Trigonal Be2Zn3S2Se3 from first principles

This crystal was built from Cd2Zn3S2Se3 (R3m; itself made from ZnSe by substitution) by replacing Cd by Be.

Method
Our DFT code relaxed the cell in r2SCAN, with our DFT code's soft PAW datasets, plane waves to 500 eV, Gaussian smearing of 0.02 eV. That geometry also served for the hybrid HSE06 (VASP). A copy was also relaxed with PBEsol (our DFT code).

Computing times, on virtual CPUs of a shared AMD EPYC server
Method | k-points | One run
r2SCAN (our DFT code) | 7×7×7 | 1.8 min on 1 CPU
PBEsol (our DFT code) | 7×7×7 | 70 s on 1 CPU
r2SCAN+rVV10 (our DFT code) | 7×7×7 | 72 s on 1 CPU
r2SCAN50 (our DFT code) | 4×4×4 | 1.8 min on 6 CPUs
HSE06 (VASP) | 4×4×4 | not given
One run is the wall time to compute the 10-atom cell from scratch, at fixed geometry with those k-points, plus any analysis of its bands, orbitals and charges, which differs between methods. Semilocal runs correct the energies, forces and stresses of r2SCAN50 (our DFT code) and HSE06 (VASP) for a coarse k-mesh, and a single run's time leaves them out.

The formation energy's elemental references include the S8 molecule. The HSE06 k-mesh is coarse, which can put its gap about 0.05 eV off.

Structure
data_Be2Zn3S2Se3
_symmetry_space_group_name_H-M 'R3m'
_symmetry_Int_Tables_number 160
_cell_length_a 3.788
_cell_length_b 3.788
_cell_length_c 46.608
_cell_angle_alpha 90
_cell_angle_beta 90
_cell_angle_gamma 120
loop_
_atom_site_label
_atom_site_fract_x
_atom_site_fract_y
_atom_site_fract_z
S1 0 0 0.3554
S2 0 0 0.7467
Zn1 0 0 0.005
Zn2 0 0 0.7964
Zn3 0 0 0.5986
Se1 0 0 0.1505
Se2 0 0 0.5464
Se3 0 0 0.9528
Be1 0 0 0.4002
Be2 0 0 0.1981

Stability
At 0 K, r2SCAN finds no imaginary vibration at the zone centre.

Properties
Property | r2SCAN | HSE06 | PBEsol
Band gap (eV) | 2.63 | 3.20 | 2.01
Formation energy (eV/atom) | −0.911 | n/a | −0.756
Volume per atom (Å³) | 19.30 | n/a | 18.95
Harmonic-mean electron mass (m_e) | 0.205 | n/a | n/a
Harmonic-mean hole mass (m_e) | 0.39 | n/a | n/a

In r2SCAN the gap is direct; the valence edge is mainly Se p. r2SCAN50 typically makes a semiconductor's gap 2.2 eV too wide. The hybrid r2SCAN50 in our DFT code disagrees on the band gap, giving 5.69 eV.